Relaxed structures: ZnS

In ZnS at 10 GPa, every Zn atom was replaced by Mg or Cd. Each began in the structure of ZnS, and the atoms and the lattice relaxed at 10 GPa within its symmetry.

ZnS (P63mc), at 10 GPa, relaxed in r2SCAN0 (our DFT code):
{"group": "P6_3mc", "cell": {"a": 3.687, "c": 42.199}, "sites": [["S", "2a", 0, 0, 0.0536], ["S", "2a", 0, 0, 0.2678], ["S", "2b", "1/3", "2/3", 0.125], ["S", "2b", "1/3", "2/3", 0.3391], ["S", "2b", "1/3", "2/3", 0.4822], ["S", "2b", "1/3", "2/3", 0.6964], ["S", "2b", "1/3", "2/3", 0.9107], ["Zn", "2a", 0, 0, 0], ["Zn", "2a", 0, 0, 0.2142], ["Zn", "2b", "1/3", "2/3", 0.0714], ["Zn", "2b", "1/3", "2/3", 0.2856], ["Zn", "2b", "1/3", "2/3", 0.4287], ["Zn", "2b", "1/3", "2/3", 0.6428], ["Zn", "2b", "1/3", "2/3", 0.8571]]}

ZnS (P63mc), at 10 GPa, relaxed in WC (SIESTA):
{"group": "P6_3mc", "cell": {"a": 3.665, "c": 41.946}, "sites": [["S", "2a", 0, 0, 0.0536], ["S", "2a", 0, 0, 0.2677], ["S", "2b", "1/3", "2/3", 0.125], ["S", "2b", "1/3", "2/3", 0.3391], ["S", "2b", "1/3", "2/3", 0.4822], ["S", "2b", "1/3", "2/3", 0.6963], ["S", "2b", "1/3", "2/3", 0.9107], ["Zn", "2a", 0, 0, 0.0001], ["Zn", "2a", 0, 0, 0.2142], ["Zn", "2b", "1/3", "2/3", 0.0715], ["Zn", "2b", "1/3", "2/3", 0.2856], ["Zn", "2b", "1/3", "2/3", 0.4287], ["Zn", "2b", "1/3", "2/3", 0.6428], ["Zn", "2b", "1/3", "2/3", 0.8571]]}

MgS (P63mc), at 10 GPa, relaxed in r2SCAN (our DFT code):
{"group": "P6_3mc", "cell": {"a": 3.84, "c": 43.731}, "sites": [["Mg", "2a", 0, 0, 0.2142], ["Mg", "2a", 0, 0, 0.4998], ["Mg", "2b", "1/3", "2/3", 0.0713], ["Mg", "2b", "1/3", "2/3", 0.2857], ["Mg", "2b", "1/3", "2/3", 0.4283], ["Mg", "2b", "1/3", "2/3", 0.6428], ["Mg", "2b", "1/3", "2/3", 0.8572], ["S", "2a", 0, 0, 0.0535], ["S", "2a", 0, 0, 0.268], ["S", "2b", "1/3", "2/3", 0.125], ["S", "2b", "1/3", "2/3", 0.3394], ["S", "2b", "1/3", "2/3", 0.4821], ["S", "2b", "1/3", "2/3", 0.6965], ["S", "2b", "1/3", "2/3", 0.9109]]}

MgS (P63mc), at 10 GPa, relaxed in PBEsol (our DFT code):
{"group": "P6_3mc", "cell": {"a": 3.83, "c": 43.559}, "sites": [["Mg", "2a", 0, 0, 0.2142], ["Mg", "2a", 0, 0, 0.4998], ["Mg", "2b", "1/3", "2/3", 0.0712], ["Mg", "2b", "1/3", "2/3", 0.2857], ["Mg", "2b", "1/3", "2/3", 0.4282], ["Mg", "2b", "1/3", "2/3", 0.6427], ["Mg", "2b", "1/3", "2/3", 0.8572], ["S", "2a", 0, 0, 0.0536], ["S", "2a", 0, 0, 0.268], ["S", "2b", "1/3", "2/3", 0.125], ["S", "2b", "1/3", "2/3", 0.3395], ["S", "2b", "1/3", "2/3", 0.4821], ["S", "2b", "1/3", "2/3", 0.6965], ["S", "2b", "1/3", "2/3", 0.9109]]}

MgS (P63mc), at 10 GPa, relaxed in HSE06 (our DFT code):
{"group": "P6_3mc", "cell": {"a": 3.84, "c": 43.716}, "sites": [["Mg", "2a", 0, 0, 0.2142], ["Mg", "2a", 0, 0, 0.4998], ["Mg", "2b", "1/3", "2/3", 0.0713], ["Mg", "2b", "1/3", "2/3", 0.2857], ["Mg", "2b", "1/3", "2/3", 0.4283], ["Mg", "2b", "1/3", "2/3", 0.6427], ["Mg", "2b", "1/3", "2/3", 0.8572], ["S", "2a", 0, 0, 0.0535], ["S", "2a", 0, 0, 0.268], ["S", "2b", "1/3", "2/3", 0.125], ["S", "2b", "1/3", "2/3", 0.3395], ["S", "2b", "1/3", "2/3", 0.482], ["S", "2b", "1/3", "2/3", 0.6965], ["S", "2b", "1/3", "2/3", 0.9109]]}

CdS (P63mc), at 10 GPa, relaxed in r2SCAN (our DFT code):
{"group": "P6_3mc", "cell": {"a": 3.987, "c": 45.559}, "sites": [["Cd", "2a", 0, 0, 0.2142], ["Cd", "2a", 0, 0, 0.5], ["Cd", "2b", "1/3", "2/3", 0.0714], ["Cd", "2b", "1/3", "2/3", 0.2857], ["Cd", "2b", "1/3", "2/3", 0.4285], ["Cd", "2b", "1/3", "2/3", 0.6428], ["Cd", "2b", "1/3", "2/3", 0.8571], ["S", "2a", 0, 0, 0.0536], ["S", "2a", 0, 0, 0.2678], ["S", "2b", "1/3", "2/3", 0.125], ["S", "2b", "1/3", "2/3", 0.3393], ["S", "2b", "1/3", "2/3", 0.4821], ["S", "2b", "1/3", "2/3", 0.6964], ["S", "2b", "1/3", "2/3", 0.9107]]}

CdS (P63mc), at 10 GPa, relaxed in PBEsol (our DFT code):
{"group": "P6_3mc", "cell": {"a": 3.954, "c": 45.181}, "sites": [["Cd", "2a", 0, 0, 0.2142], ["Cd", "2a", 0, 0, 0.5], ["Cd", "2b", "1/3", "2/3", 0.0714], ["Cd", "2b", "1/3", "2/3", 0.2857], ["Cd", "2b", "1/3", "2/3", 0.4286], ["Cd", "2b", "1/3", "2/3", 0.6428], ["Cd", "2b", "1/3", "2/3", 0.8571], ["S", "2a", 0, 0, 0.0536], ["S", "2a", 0, 0, 0.2678], ["S", "2b", "1/3", "2/3", 0.125], ["S", "2b", "1/3", "2/3", 0.3392], ["S", "2b", "1/3", "2/3", 0.4821], ["S", "2b", "1/3", "2/3", 0.6964], ["S", "2b", "1/3", "2/3", 0.9107]]}

CdS (P63mc), at 10 GPa, relaxed in HSE06 (our DFT code):
{"group": "P6_3mc", "cell": {"a": 3.99, "c": 45.589}, "sites": [["Cd", "2a", 0, 0, 0.2142], ["Cd", "2a", 0, 0, 0.5], ["Cd", "2b", "1/3", "2/3", 0.0714], ["Cd", "2b", "1/3", "2/3", 0.2857], ["Cd", "2b", "1/3", "2/3", 0.4285], ["Cd", "2b", "1/3", "2/3", 0.6428], ["Cd", "2b", "1/3", "2/3", 0.8571], ["S", "2a", 0, 0, 0.0536], ["S", "2a", 0, 0, 0.2678], ["S", "2b", "1/3", "2/3", 0.125], ["S", "2b", "1/3", "2/3", 0.3393], ["S", "2b", "1/3", "2/3", 0.4821], ["S", "2b", "1/3", "2/3", 0.6964], ["S", "2b", "1/3", "2/3", 0.9108]]}

CdS (P63mc), at 10 GPa, relaxed in r2SCAN0 (our DFT code):
{"group": "P6_3mc", "cell": {"a": 3.981, "c": 45.492}, "sites": [["Cd", "2a", 0, 0, 0.2142], ["Cd", "2a", 0, 0, 0.5], ["Cd", "2b", "1/3", "2/3", 0.0714], ["Cd", "2b", "1/3", "2/3", 0.2857], ["Cd", "2b", "1/3", "2/3", 0.4285], ["Cd", "2b", "1/3", "2/3", 0.6428], ["Cd", "2b", "1/3", "2/3", 0.8571], ["S", "2a", 0, 0, 0.0536], ["S", "2a", 0, 0, 0.2678], ["S", "2b", "1/3", "2/3", 0.125], ["S", "2b", "1/3", "2/3", 0.3393], ["S", "2b", "1/3", "2/3", 0.4821], ["S", "2b", "1/3", "2/3", 0.6964], ["S", "2b", "1/3", "2/3", 0.9107]]}

CdS (P63mc), at 10 GPa, relaxed in WC (SIESTA):
{"group": "P6_3mc", "cell": {"a": 3.957, "c": 45.209}, "sites": [["Cd", "2a", 0, 0, 0.2142], ["Cd", "2a", 0, 0, 0.5], ["Cd", "2b", "1/3", "2/3", 0.0714], ["Cd", "2b", "1/3", "2/3", 0.2857], ["Cd", "2b", "1/3", "2/3", 0.4286], ["Cd", "2b", "1/3", "2/3", 0.6428], ["Cd", "2b", "1/3", "2/3", 0.8571], ["S", "2a", 0, 0, 0.0536], ["S", "2a", 0, 0, 0.2678], ["S", "2b", "1/3", "2/3", 0.125], ["S", "2b", "1/3", "2/3", 0.3392], ["S", "2b", "1/3", "2/3", 0.4822], ["S", "2b", "1/3", "2/3", 0.6964], ["S", "2b", "1/3", "2/3", 0.9107]]}
